Relaxed structures: SrLaAuGe

One point defect at a time was put into SrLaAuGe: La vacancy; N interstitial. The perfect cell has 32 atoms. Its lattice was held, and the atoms relaxed.

SrLaAuGe (F-43m), relaxed in PBEsol:
{"group": "F-43m", "cell": {"a": 7.48}, "sites": [["Au", "4d", 0.25, 0.25, 0.75], ["Ge", "4c", 0.25, 0.25, 0.25], ["La", "4b", 0, 0, 0.5], ["Sr", "4a", 0, 0, 0]]}

A neutral La vacancy in SrLaAuGe (F-43m), 32-atom cell, relaxed in r2SCAN:
{"group": "F-43m", "cell": {"a": 15.167}, "sites": [["Au", "16e", 0.1149, 0.1149, 0.6149], ["Au", "16e", 0.1291, 0.1291, 0.1291], ["Ge", "16e", 0.1183, 0.1183, 0.8817], ["Ge", "16e", 0.1264, 0.1264, 0.3736], ["La", "4c", 0.25, 0.25, 0.25], ["La", "24f", 0, 0, 0.2473], ["Sr", "4a", 0, 0, 0], ["Sr", "4b", 0, 0, 0.5], ["Sr", "24g", 0.0212, 0.25, 0.75]]}

A neutral La vacancy in SrLaAuGe (F-43m), 32-atom cell, relaxed in PBEsol:
{"group": "F-43m", "cell": {"a": 14.961}, "sites": [["Au", "16e", 0.1152, 0.1152, 0.6152], ["Au", "16e", 0.1282, 0.1282, 0.1282], ["Ge", "16e", 0.1188, 0.1188, 0.8812], ["Ge", "16e", 0.1267, 0.1267, 0.3733], ["La", "4c", 0.25, 0.25, 0.25], ["La", "24f", 0, 0, 0.2481], ["Sr", "4a", 0, 0, 0], ["Sr", "4b", 0, 0, 0.5], ["Sr", "24g", 0.0194, 0.25, 0.75]]}

A neutral N interstitial in SrLaAuGe (F-43m), 32-atom cell, relaxed in r2SCAN:
33
Lattice="0 7.5834 7.5834 7.5834 0 7.5834 7.5834 7.5834 0" pbc="T T T"
Sr 3.797 3.821 0.034
Ge 1.893 1.887 1.886
N 5.659 3.965 1.896
Ge 5.659 5.915 1.896
La 3.958 3.758 3.597
Sr 7.521 3.821 3.758
Sr 11.328 7.518 3.81
La 7.571 7.662 3.808
Sr 7.632 11.389 3.869
Ge 5.669 1.887 5.661
Ge 1.867 5.706 5.688
Au 5.669 5.706 5.653
Ge 9.45 5.661 5.688
Au 9.45 9.45 5.688
Ge 5.648 9.471 5.714
Sr 11.269 11.389 7.506
La 7.564 3.788 7.574
Sr 7.573 7.518 7.565
La 3.751 7.556 7.571
La 11.33 7.662 7.567
La 7.36 11.342 7.778
Ge 5.659 5.504 9.479
Au 9.485 5.706 9.469
Au 5.659 9.031 9.479
Ge 9.424 9.471 9.49
Au 13.242 9.657 9.479
Au 9.416 13.289 9.489
La 7.567 7.556 11.387
Sr 11.32 7.602 11.402
La 11.337 11.371 11.385
Au 9.45 9.512 13.271
Au 13.232 13.289 13.305
Sr 7.581 7.602 15.14

A neutral N interstitial in SrLaAuGe (F-43m), 32-atom cell, relaxed in PBEsol:
33
Lattice="0 7.4804 7.4804 7.4804 0 7.4804 7.4804 7.4804 0" pbc="T T T"
Sr 3.752 3.762 0.04
Ge 1.862 1.859 1.861
N 5.582 3.872 1.87
Ge 5.582 5.83 1.87
La 3.883 3.71 3.569
Sr 7.412 3.762 3.7
Sr 11.166 7.424 3.766
La 7.474 7.548 3.762
Sr 7.509 11.233 3.797
Ge 5.591 1.859 5.59
Ge 1.842 5.597 5.61
Au 5.595 5.632 5.585
Ge 9.322 5.564 5.61
Ge 5.573 9.339 5.631
Au 9.322 9.356 5.61
Sr 11.136 11.233 7.424
La 7.459 3.739 7.474
Sr 7.478 7.424 7.454
La 3.693 7.453 7.462
La 11.17 7.548 7.458
La 7.281 11.19 7.652
Au 9.348 5.632 9.338
Ge 5.582 5.489 9.351
Au 5.582 8.925 9.351
Ge 9.302 9.339 9.36
Au 13.062 9.507 9.351
Au 9.297 13.112 9.363
La 7.471 7.452 11.239
Sr 11.164 7.492 11.249
La 11.186 11.22 11.227
Au 9.322 9.407 13.091
Au 13.05 13.112 13.116
Sr 7.481 7.492 14.932
